Crystal record: Cu4GaAsO8 (I-4m2)

This crystal was modelled from Cu4GaVO8 (I-4m2; itself made from GeCu2O4 by substitution) by replacing V by As.

How was it computed?
We optimised the atoms and lattice with plane-wave PBEsol in our DFT code, keeping the symmetry. For comparison we relaxed it with the machine-learned potential PET-OMat-S and r2SCAN (our DFT code).

Computing times, on virtual CPUs of a shared Intel Xeon (Granite Rapids) server
Method | k-points | One run
PBEsol (our DFT code) | 7×7×7 | 2.1 min on 4 CPUs
r2SCAN (our DFT code) | 7×7×7 | 1.7 min on 6 CPUs
HSEsol (our DFT code) | 4×4×4 | 2.4 min on 8 CPUs
PET-OMat-S | n/a | under 1 s on 1 CPU
One run is the wall time to compute the 14-atom cell from scratch, at fixed geometry with those k-points, plus any analysis of its bands, orbitals and charges, which differs between methods.

The density of states is a broadened average over interpolated bands, and can be 20% or more from the value at the Fermi level itself. Bulk Cu4GaAsO8 was computed with parallel spins. At its relaxed geometry under PBEsol, the lower of two antiparallel starts ends within 15 meV per magnetic atom, so the true order is left open.

Where are the atoms?
The crystal is tetragonal, I-4m2 (No. 119), with a = 5.570 Å, c = 9.903 Å. Its sites are O 8i (0.246, 0, 0.149), 8i (0, 0.265, 0.386); As 2d (1/2, 0, 1/4); Cu 8i (0, 0.254, 0.134); Ga 2b (0, 0, 1/2).

What does the calculation predict?
Band gap (eV): PBEsol gives 0.00, r2SCAN gives 0.72
Formation energy (eV/atom): PBEsol gives −0.889, r2SCAN gives −1.079
Spin moment per atom (μB): PBEsol gives 0.25, r2SCAN gives 0.29
Volume per atom (Å³): PBEsol gives 10.97, PET-OMat-S gives 11.60, r2SCAN gives 10.91
Bulk modulus (GPa): PET-OMat-S gives 81
Density of states within 0.4 eV of E_F (states/eV per atom): PBEsol gives 0.30

It has no band gap in PBEsol, and the states at the Fermi level are mainly Cu d and O p. Local-orbital LDA in the program SIESTA disagrees on the density of states within 0.4 eV of E_F, giving 0.55 states/eV per atom.

What is known of its stability?
At 0 K, PET-OMat-S finds no imaginary vibration at the zone centre.